Relaxed structures: RbSn2P3O12

A uniaxial stress strained RbSn2P3O12 along [0001]. Positive strain is tensile. The atoms and the rest of the lattice relaxed, so that the only stress is the imposed one.

RbSn2P3O12 (R-3), relaxed in r2SCAN (VASP):
{"group": "R-3", "cell": {"a": 8.334, "c": 24.111}, "sites": [["O", "18f", 0.0291, 0.2033, 0.5956], ["O", "18f", 0.0391, 0.8219, 0.6966], ["O", "18f", 0.0734, 0.2185, 0.8965], ["O", "18f", 0.0889, 0.2302, 0.2042], ["P", "18f", 0.0017, 0.7122, 0.7505], ["Rb", "3a", 0, 0, 0], ["Rb", "3b", 0, 0, 0.5], ["Sn", "6c", 0, 0, 0.1556], ["Sn", "6c", 0, 0, 0.3507]]}

RbSn2P3O12 (R-3), -0.8% uniaxial strain along [0001], relaxed in r2SCAN (VASP):
{"group": "R-3", "cell": {"a": 8.36, "c": 23.918}, "sites": [["O", "18f", 0.0291, 0.2032, 0.5952], ["O", "18f", 0.0371, 0.8205, 0.6962], ["O", "18f", 0.0734, 0.2186, 0.8969], ["O", "18f", 0.088, 0.23, 0.2038], ["P", "18f", 0.0014, 0.7118, 0.7505], ["Rb", "3a", 0, 0, 0], ["Rb", "3b", 0, 0, 0.5], ["Sn", "6c", 0, 0, 0.1553], ["Sn", "6c", 0, 0, 0.3509]]}

RbSn2P3O12 (R-3), -0.8% uniaxial strain along [0001], relaxed in PBEsol (VASP):
{"group": "R-3", "cell": {"a": 8.384, "c": 23.924}, "sites": [["O", "18f", 0.0314, 0.2034, 0.5946], ["O", "18f", 0.0362, 0.8186, 0.6954], ["O", "18f", 0.0752, 0.2183, 0.8974], ["O", "18f", 0.0895, 0.231, 0.2036], ["P", "18f", 0.0013, 0.7114, 0.7504], ["Rb", "3a", 0, 0, 0], ["Rb", "3b", 0, 0, 0.5], ["Sn", "6c", 0, 0, 0.1554], ["Sn", "6c", 0, 0, 0.351]]}

RbSn2P3O12 (R-3), +0.8% uniaxial strain along [0001], relaxed in r2SCAN (VASP):
{"group": "R-3", "cell": {"a": 8.31, "c": 24.304}, "sites": [["O", "18f", 0.0287, 0.2031, 0.596], ["O", "18f", 0.0419, 0.8239, 0.6971], ["O", "18f", 0.0731, 0.2183, 0.8961], ["O", "18f", 0.0897, 0.2303, 0.2046], ["P", "18f", 0.002, 0.7127, 0.7504], ["Rb", "3a", 0, 0, 0], ["Rb", "3b", 0, 0, 0.5], ["Sn", "6c", 0, 0, 0.1559], ["Sn", "6c", 0, 0, 0.3504]]}

RbSn2P3O12 (R-3), +0.8% uniaxial strain along [0001], relaxed in PBEsol (VASP):
{"group": "R-3", "cell": {"a": 8.333, "c": 24.31}, "sites": [["O", "18f", 0.0311, 0.2034, 0.5954], ["O", "18f", 0.0409, 0.822, 0.6964], ["O", "18f", 0.0751, 0.218, 0.8966], ["O", "18f", 0.0913, 0.2312, 0.2044], ["P", "18f", 0.0019, 0.7124, 0.7504], ["Rb", "3a", 0, 0, 0], ["Rb", "3b", 0, 0, 0.5], ["Sn", "6c", 0, 0, 0.156], ["Sn", "6c", 0, 0, 0.3506]]}

RbSn2P3O12 (R-3), +1.6% uniaxial strain along [0001], relaxed in r2SCAN (VASP):
{"group": "R-3", "cell": {"a": 8.286, "c": 24.497}, "sites": [["O", "18f", 0.0284, 0.8253, 0.5965], ["O", "18f", 0.0445, 0.2187, 0.6976], ["O", "18f", 0.0728, 0.8547, 0.8957], ["O", "18f", 0.0906, 0.8602, 0.205], ["P", "18f", 0.0023, 0.2891, 0.7504], ["Rb", "3a", 0, 0, 0], ["Rb", "3b", 0, 0, 0.5], ["Sn", "6c", 0, 0, 0.1562], ["Sn", "6c", 0, 0, 0.3501]]}

RbSn2P3O12 (R-3), +1.6% uniaxial strain along [0001], relaxed in PBEsol (VASP):
{"group": "R-3", "cell": {"a": 8.31, "c": 24.503}, "sites": [["O", "18f", 0.0307, 0.2032, 0.5958], ["O", "18f", 0.0436, 0.824, 0.6969], ["O", "18f", 0.0748, 0.2178, 0.8962], ["O", "18f", 0.0921, 0.2313, 0.2047], ["P", "18f", 0.0023, 0.7129, 0.7504], ["Rb", "3a", 0, 0, 0], ["Rb", "3b", 0, 0, 0.5], ["Sn", "6c", 0, 0, 0.1563], ["Sn", "6c", 0, 0, 0.3503]]}

RbSn2P3O12 (R-3), +1.6% uniaxial strain along [0001], other dimensions held, relaxed in r2SCAN (VASP):
{"group": "R-3", "cell": {"a": 8.334, "c": 24.497}, "sites": [["O", "18f", 0.0228, 0.2, 0.5968], ["O", "18f", 0.0462, 0.8277, 0.6979], ["O", "18f", 0.0684, 0.2164, 0.896], ["O", "18f", 0.0878, 0.2289, 0.2046], ["P", "18f", 0.0021, 0.7135, 0.7504], ["Rb", "3a", 0, 0, 0], ["Rb", "3b", 0, 0, 0.5], ["Sn", "6c", 0, 0, 0.1559], ["Sn", "6c", 0, 0, 0.3498]]}

RbSn2P3O12 (R-3), +1.6% uniaxial strain along [0001], other dimensions held, relaxed in PBEsol (VASP):
{"group": "R-3", "cell": {"a": 8.358, "c": 24.503}, "sites": [["O", "18f", 0.0252, 0.8251, 0.5961], ["O", "18f", 0.0452, 0.2194, 0.6972], ["O", "18f", 0.0704, 0.8543, 0.8965], ["O", "18f", 0.0893, 0.8594, 0.2044], ["P", "18f", 0.002, 0.2888, 0.7504], ["Rb", "3a", 0, 0, 0], ["Rb", "3b", 0, 0, 0.5], ["Sn", "6c", 0, 0, 0.156], ["Sn", "6c", 0, 0, 0.35]]}
